Relaxed structures: Ga2Al2PAs3

In Ga2Al2PAs3, every P atom was replaced by N or Sb. Each began in the structure of Ga2Al2PAs3, and the atoms and the lattice relaxed within its symmetry.

Ga2Al2PAs3 (Cm), relaxed in PBE (VASP):
{"group": "Cm", "cell": {"a": 13.319, "b": 4.019, "c": 6.96, "beta": 100.04}, "sites": [["Al", "2a", 0.0053, 0.5, 0.5012], ["Al", "2a", 0.498, 0.5, 0.9998], ["As", "2a", 0.1867, 0, 0.0621], ["As", "2a", 0.4372, 0, 0.8094], ["As", "2a", 0.4389, 0.5, 0.3158], ["Ga", "2a", 0.2476, 0, 0.7417], ["Ga", "2a", 0.249, 0.5, 0.2573], ["P", "2a", 0.1875, 0.5, 0.5626]]}

Ga2Al2PAs3 (Cm), relaxed in PBE+D3(BJ) (SIESTA):
{"group": "Cm", "cell": {"a": 13.246, "b": 3.997, "c": 6.92, "beta": 100.04}, "sites": [["Al", "2a", 0.0053, 0.5, 0.5012], ["Al", "2a", 0.4979, 0.5, 0.9997], ["As", "2a", 0.1865, 0, 0.0619], ["As", "2a", 0.4373, 0, 0.8094], ["As", "2a", 0.4392, 0.5, 0.316], ["Ga", "2a", 0.2475, 0, 0.7417], ["Ga", "2a", 0.2491, 0.5, 0.2574], ["P", "2a", 0.1874, 0.5, 0.5628]]}

Ga2Al2NAs3 (Cm), relaxed in PBE (VASP):
{"group": "Cm", "cell": {"a": 12.678, "b": 3.872, "c": 6.685, "beta": 100.7}, "sites": [["Al", "2a", 0.0332, 0.5, 0.5068], ["Al", "2a", 0.4888, 0.5, 0.0006], ["As", "2a", 0.1853, 0, 0.063], ["As", "2a", 0.4342, 0, 0.7908], ["As", "2a", 0.4426, 0.5, 0.3325], ["Ga", "2a", 0.2371, 0, 0.7066], ["Ga", "2a", 0.2431, 0.5, 0.2931], ["N", "2a", 0.1856, 0.5, 0.5565]]}

Ga2Al2NAs3 (Cm), relaxed in PBE+D3(BJ) (SIESTA):
{"group": "Cm", "cell": {"a": 12.617, "b": 3.852, "c": 6.645, "beta": 100.77}, "sites": [["Al", "2a", 0.0329, 0.5, 0.5068], ["Al", "2a", 0.4887, 0.5, 0.0003], ["As", "2a", 0.1854, 0, 0.0621], ["As", "2a", 0.4341, 0, 0.7904], ["As", "2a", 0.4427, 0.5, 0.3326], ["Ga", "2a", 0.2368, 0, 0.7064], ["Ga", "2a", 0.2432, 0.5, 0.2927], ["N", "2a", 0.1863, 0.5, 0.5587]]}

Ga2Al2SbAs3 (Cm), relaxed in PBE (VASP):
{"group": "Cm", "cell": {"a": 13.739, "b": 4.144, "c": 7.175, "beta": 100.03}, "sites": [["Al", "2a", 0.0024, 0, 0.9995], ["Al", "2a", 0.489, 0, 0.4964], ["As", "2a", 0.1875, 0, 0.0629], ["As", "2a", 0.4364, 0.5, 0.3063], ["As", "2a", 0.4403, 0, 0.818], ["Ga", "2a", 0.252, 0.5, 0.2375], ["Ga", "2a", 0.2559, 0, 0.7667], ["Sb", "2a", 0.1865, 0.5, 0.5626]]}

Ga2Al2SbAs3 (Cm), relaxed in PBE+D3(BJ) (SIESTA):
{"group": "Cm", "cell": {"a": 13.653, "b": 4.118, "c": 7.129, "beta": 100.05}, "sites": [["Al", "2a", 0.0111, 0.5, 0.5035], ["Al", "2a", 0.4977, 0.5, 0.0004], ["As", "2a", 0.0592, 0.5, 0.1817], ["As", "2a", 0.0633, 0, 0.6935], ["As", "2a", 0.3129, 0.5, 0.9369], ["Ga", "2a", 0.244, 0.5, 0.2335], ["Ga", "2a", 0.248, 0, 0.7624], ["Sb", "2a", 0.3139, 0, 0.4379]]}
